Relaxed structures: Se

In pure Se, every Se atom was replaced by S or Te. Each began in the structure of Se, and the atoms and the lattice relaxed within its symmetry.

Se (P3121), relaxed in revPBE+D3 (GPAW):
{"group": "P3_121", "cell": {"a": 4.181, "c": 5.143}, "sites": [["Se", "3a", 0, 0.2365, "2/3"]]}

S (P3121), relaxed in revPBE+D3 (GPAW):
{"group": "P3_121", "cell": {"a": 4.507, "c": 4.455}, "sites": [["S", "3a", 0, 0.1883, "2/3"]]}

Te (P3121), relaxed in revPBE+D3 (GPAW):
{"group": "P3_121", "cell": {"a": 4.399, "c": 5.911}, "sites": [["Te", "3a", 0, 0.2759, "2/3"]]}
